Relaxed structures: CoSi

Shear strain was applied to CoSi between [001] and [110]. The strain is the decrease of the right angle between them, in hundredths of a radian. Only the atoms relaxed in the strained cells.

CoSi (P213), +1.5% shear strain between [001] and [110], relaxed in PBE (VASP):
8
Lattice="0.0235 3.1319 -3.1319 0.0235 3.1319 3.1319 4.4292 0.0332 0" pbc="T T T"
Co 0.663 3.138 -2.221
Si 2.927 2.568 -1.565
Si 1.554 4.708 -0.585
Si 0.711 2.153 0.001
Co 3.817 4.071 -0.002
Co 2.872 1.589 0.659
Co 1.6 3.802 1.564
Si 3.76 3.159 2.149

CoSi (P213), +3% shear strain between [001] and [110], relaxed in PBE (VASP):
8
Lattice="0.047 3.1319 -3.1319 0.047 3.1319 3.1319 4.4292 0.0664 0" pbc="T T T"
Co 0.684 3.145 -2.218
Si 2.946 2.588 -1.564
Si 1.587 4.718 -0.587
Si 0.728 2.156 0.002
Co 3.847 4.1 -0.004
Co 2.888 1.613 0.661
Co 1.627 3.814 1.562
Si 3.785 3.187 2.148

CoSi (P213), +4.5% shear strain between [001] and [110], relaxed in PBE (VASP):
8
Lattice="0.0705 3.1319 -3.1319 0.0705 3.1319 3.1319 4.4292 0.0997 0" pbc="T T T"
Co 0.706 3.151 -2.216
Si 2.965 2.608 -1.563
Si 1.62 4.727 -0.588
Si 0.746 2.159 0.004
Co 3.877 4.131 -0.007
Co 2.903 1.637 0.663
Co 1.654 3.826 1.56
Si 3.81 3.215 2.147
